Crystal record: Hg2InAlI4 (P1)

This crystal was built from Hg2InAlCl4 (P1) by replacing Cl by I.

How was it computed?
The geometry is from PBEsol (our DFT code, 420 eV cutoff). Single-point runs followed with the hybrid HSE06 (VASP). Values from r2SCAN (our DFT code) follow a separate relaxation.

Computing times, on virtual CPUs of a shared AMD EPYC server
Method | k-points | One run
PBEsol (our DFT code) | 5×4×4 | 2 min on 1 CPU
r2SCAN (our DFT code) | 5×4×4 | 1.8 min on 1 CPU
mTASK (VASP) | 5×4×4 | not given
HISS (our DFT code) | 3×2×2 | 90 s on 1 CPU
HSE06 (VASP) | 3×2×2 | not given
One run is the wall time to compute the 8-atom cell from scratch, at fixed geometry with those k-points, plus any analysis of its bands, orbitals and charges, which differs between methods.

The relaxed crystal lies within 0.1 Å of the higher symmetry Cm. In a test of crystals so near a higher symmetry, about one in twenty had stopped over 1 meV per atom short of its minimum. Spin-orbit coupling is left out of the properties listed below, though the crystal holds Hg and I. The formation energy's elemental references include the I2 molecule.

Where are the atoms?
data_Hg2InAlI4
_symmetry_space_group_name_H-M 'P1'
_symmetry_Int_Tables_number 1
_cell_length_a 6.714
_cell_length_b 6.831
_cell_length_c 7.315
_cell_angle_alpha 85.02
_cell_angle_beta 62.79
_cell_angle_gamma 78.76
loop_
_atom_site_label
_atom_site_fract_x
_atom_site_fract_y
_atom_site_fract_z
Al1 0.6518 0.3568 0.6557
I1 0.0236 0.3854 0.6564
I2 0.32 0.5143 0.9798
I3 0.6374 0.9819 0.6548
I4 0.644 0.5129 0.3315
In1 0.1625 0.8592 0.6556
Hg1 0.8692 0.0038 0.1062
Hg2 0.3269 0.0047 0.2047

What is known of its stability?
At 0 K, PBEsol finds a vibration that is very soft or unstable.

What does the calculation predict?
Property | Method and value
Band gap (eV) | PBEsol gives 1.55, HSE06 gives 1.87, r2SCAN gives 2.07
Formation energy (eV/atom) | PBEsol gives −0.546, r2SCAN gives −0.639
Volume per atom (Å³) | PBEsol gives 36.58, r2SCAN gives 40.42
Harmonic-mean hole mass (m_e) | PBEsol gives 0.43, r2SCAN gives 0.50

In PBEsol the gap is indirect; the valence edge is mainly Hg s and In s. mTASK in the program VASP disagrees on the band gap, giving 2.81 eV. The machine-learned potential PET-MAD-S 1.6 has no result, as it relaxes the parent to another structure.